Relaxed structures: HfNb2TiO8

In HfNb2TiO8, one Ti atom in 4 was replaced by Pd or Bi. All runs used one cell of 48 atoms, in which the atoms and the lattice relaxed.

HfNb2TiO8 (Cmm2), spin-polarized, relaxed in HSE06:
{"group": "Cmm2", "cell": {"a": 6.67, "b": 6.74, "c": 6.294}, "sites": [["Hf", "2b", 0, 0.5, 0.4977], ["Nb", "2a", 0, 0, 0.7576], ["Nb", "2b", 0, 0.5, 0.0029], ["O", "4d", 0.1963, 0.5, 0.7548], ["O", "4d", 0.1976, 0.5, 0.2441], ["O", "4e", 0, 0.1905, 0.5123], ["O", "4e", 0, 0.1954, 0.9834], ["Ti", "2a", 0, 0, 0.2525]]}

Pd substituting for Ti in HfNb2TiO8 (Cmm2), 1 in 4, spin-polarized, relaxed in r2SCAN:
{"group": "Fmm2", "cell": {"a": 13.504, "b": 13.593, "c": 12.443}, "sites": [["Hf", "8c", 0, 0.2466, 0.7489], ["Hf", "8d", 0.2488, 0, 0.7474], ["Nb", "4a", 0, 0, 0.133], ["Nb", "4a", 0, 0, 0.6142], ["Nb", "8b", 0.25, 0.25, 0.1228], ["Nb", "8c", 0, 0.243, 0.9965], ["Nb", "8d", 0.2498, 0, 0.9917], ["O", "8c", 0, 0.0935, 0.7485], ["O", "8c", 0, 0.0955, 0.9966], ["O", "8c", 0, 0.1023, 0.2312], ["O", "8c", 0, 0.1198, 0.5287], ["O", "8d", 0.1478, 0, 0.8776], ["O", "8d", 0.1501, 0, 0.6191], ["O", "8d", 0.1504, 0, 0.1209], ["O", "8d", 0.1588, 0, 0.3785], ["O", "16e", 0.1004, 0.2495, 0.8772], ["O", "16e", 0.1026, 0.2433, 0.1225], ["O", "16e", 0.2471, 0.1541, 0.7474], ["O", "16e", 0.2486, 0.1489, 0.5049], ["Pd", "4a", 0, 0, 0.4028], ["Ti", "4a", 0, 0, 0.8722], ["Ti", "8b", 0.25, 0.25, 0.3765]]}

Pd substituting for Ti in HfNb2TiO8 (Cmm2), 1 in 4, spin-polarized, relaxed in PBEsol (doubtful):
{"group": "Fmm2", "cell": {"a": 13.497, "b": 13.579, "c": 12.29}, "sites": [["Hf", "8c", 0, 0.2467, 0.7493], ["Hf", "8d", 0.2493, 0, 0.7504], ["Nb", "4a", 0, 0, 0.1314], ["Nb", "4a", 0, 0, 0.6146], ["Nb", "8b", 0.25, 0.25, 0.124], ["Nb", "8c", 0, 0.2438, 0.9967], ["Nb", "8d", 0.2493, 0, 0.4947], ["O", "8c", 0, 0.0933, 0.75], ["O", "8c", 0, 0.095, 0.996], ["O", "8c", 0, 0.1031, 0.231], ["O", "8c", 0, 0.118, 0.5264], ["O", "8d", 0.1472, 0, 0.8784], ["O", "8d", 0.1506, 0, 0.6201], ["O", "8d", 0.1507, 0, 0.1211], ["O", "8d", 0.1566, 0, 0.38], ["O", "16e", 0.1011, 0.2498, 0.8776], ["O", "16e", 0.1029, 0.2442, 0.1212], ["O", "16e", 0.2481, 0.1539, 0.7508], ["O", "16e", 0.249, 0.1513, 0.4995], ["Pd", "4a", 0, 0, 0.3988], ["Ti", "4a", 0, 0, 0.8725], ["Ti", "8b", 0.25, 0.25, 0.3751]]}

Pd substituting for Ti in HfNb2TiO8 (Cmm2), 1 in 4, spin-polarized, relaxed in HSE06:
{"group": "Fmm2", "cell": {"a": 13.497, "b": 13.533, "c": 12.493}, "sites": [["Hf", "8c", 0, 0.2457, 0.7471], ["Hf", "8d", 0.2486, 0, 0.7475], ["Nb", "4a", 0, 0, 0.1339], ["Nb", "4a", 0, 0, 0.6136], ["Nb", "8b", 0.25, 0.25, 0.1242], ["Nb", "8c", 0, 0.242, 0.9948], ["Nb", "8d", 0.2495, 0, 0.9922], ["O", "8c", 0, 0.0931, 0.7454], ["O", "8c", 0, 0.0968, 0], ["O", "8c", 0, 0.1019, 0.2299], ["O", "8c", 0, 0.1226, 0.5325], ["O", "8d", 0.1509, 0, 0.6186], ["O", "8d", 0.151, 0, 0.8803], ["O", "8d", 0.1513, 0, 0.1208], ["O", "8d", 0.1612, 0, 0.3801], ["O", "16e", 0.0998, 0.2489, 0.8758], ["O", "16e", 0.1042, 0.2424, 0.1223], ["O", "16e", 0.2462, 0.1541, 0.7439], ["O", "16e", 0.2483, 0.1496, 0.5061], ["Pd", "4a", 0, 0, 0.4104], ["Ti", "4a", 0, 0, 0.8723], ["Ti", "8b", 0.25, 0.25, 0.3753]]}

Bi substituting for Ti in HfNb2TiO8 (Cmm2), 1 in 4, spin-polarized, relaxed in r2SCAN:
{"group": "Fmm2", "cell": {"a": 13.564, "b": 13.587, "c": 12.58}, "sites": [["Bi", "4a", 0, 0, 0.3702], ["Hf", "8c", 0, 0.2486, 0.7508], ["Hf", "8d", 0.2413, 0, 0.7483], ["Nb", "4a", 0, 0, 0.1118], ["Nb", "4a", 0, 0, 0.6309], ["Nb", "8b", 0.25, 0.25, 0.1227], ["Nb", "8c", 0, 0.2484, 0.4996], ["Nb", "8d", 0.2431, 0, 0.9977], ["O", "8c", 0, 0.0963, 0.7527], ["O", "8c", 0, 0.101, 0.2292], ["O", "8c", 0, 0.1034, 0.5223], ["O", "8c", 0, 0.1039, 0.9986], ["O", "8d", 0.145, 0, 0.8771], ["O", "8d", 0.1501, 0, 0.6157], ["O", "8d", 0.1514, 0, 0.1259], ["O", "8d", 0.1664, 0, 0.3772], ["O", "16e", 0.0992, 0.243, 0.3789], ["O", "16e", 0.0996, 0.2497, 0.6218], ["O", "16e", 0.2463, 0.1492, 0.0068], ["O", "16e", 0.2463, 0.1543, 0.7469], ["Ti", "4a", 0, 0, 0.8805], ["Ti", "8b", 0.25, 0.25, 0.3765]]}

Bi substituting for Ti in HfNb2TiO8 (Cmm2), 1 in 4, spin-polarized, relaxed in PBEsol:
{"group": "Fmm2", "cell": {"a": 13.557, "b": 13.566, "c": 12.443}, "sites": [["Bi", "4a", 0, 0, 0.372], ["Hf", "8c", 0, 0.2491, 0.7499], ["Hf", "8d", 0.2409, 0, 0.7497], ["Nb", "4a", 0, 0, 0.1118], ["Nb", "4a", 0, 0, 0.6332], ["Nb", "8b", 0.25, 0.25, 0.1238], ["Nb", "8c", 0, 0.2479, 0.4976], ["Nb", "8d", 0.2427, 0, 0.9994], ["O", "8c", 0, 0.0968, 0.7555], ["O", "8c", 0, 0.1013, 0.2295], ["O", "8c", 0, 0.1042, 0.5242], ["O", "8c", 0, 0.1043, 0.9981], ["O", "8d", 0.1447, 0, 0.878], ["O", "8d", 0.15, 0, 0.6144], ["O", "8d", 0.1509, 0, 0.1271], ["O", "8d", 0.1659, 0, 0.3774], ["O", "16e", 0.0999, 0.2423, 0.3788], ["O", "16e", 0.101, 0.2499, 0.1209], ["O", "16e", 0.2456, 0.1547, 0.7496], ["O", "16e", 0.2462, 0.1507, 0.0005], ["Ti", "4a", 0, 0, 0.8818], ["Ti", "8b", 0.25, 0.25, 0.3767]]}

Bi substituting for Ti in HfNb2TiO8 (Cmm2), 1 in 4, spin-polarized, relaxed in HSE06:
{"group": "Fmm2", "cell": {"a": 13.526, "b": 13.551, "c": 12.65}, "sites": [["Bi", "4a", 0, 0, 0.3719], ["Hf", "8c", 0, 0.2478, 0.7499], ["Hf", "8d", 0.2402, 0, 0.7511], ["Nb", "4a", 0, 0, 0.1176], ["Nb", "4a", 0, 0, 0.628], ["Nb", "8b", 0.25, 0.25, 0.1213], ["Nb", "8c", 0, 0.2467, 0.9988], ["Nb", "8d", 0.2434, 0, 0.0008], ["O", "8c", 0, 0.0953, 0.7475], ["O", "8c", 0, 0.1014, 0.2295], ["O", "8c", 0, 0.1034, 0.5206], ["O", "8c", 0, 0.1046, 0.0013], ["O", "8d", 0.1443, 0, 0.8777], ["O", "8d", 0.1477, 0, 0.6204], ["O", "8d", 0.155, 0, 0.1258], ["O", "8d", 0.1674, 0, 0.3797], ["O", "16e", 0.0983, 0.2438, 0.3782], ["O", "16e", 0.0996, 0.2498, 0.6221], ["O", "16e", 0.2468, 0.1547, 0.7436], ["O", "16e", 0.2468, 0.153, 0.0083], ["Ti", "4a", 0, 0, 0.8753], ["Ti", "8b", 0.25, 0.25, 0.3746]]}
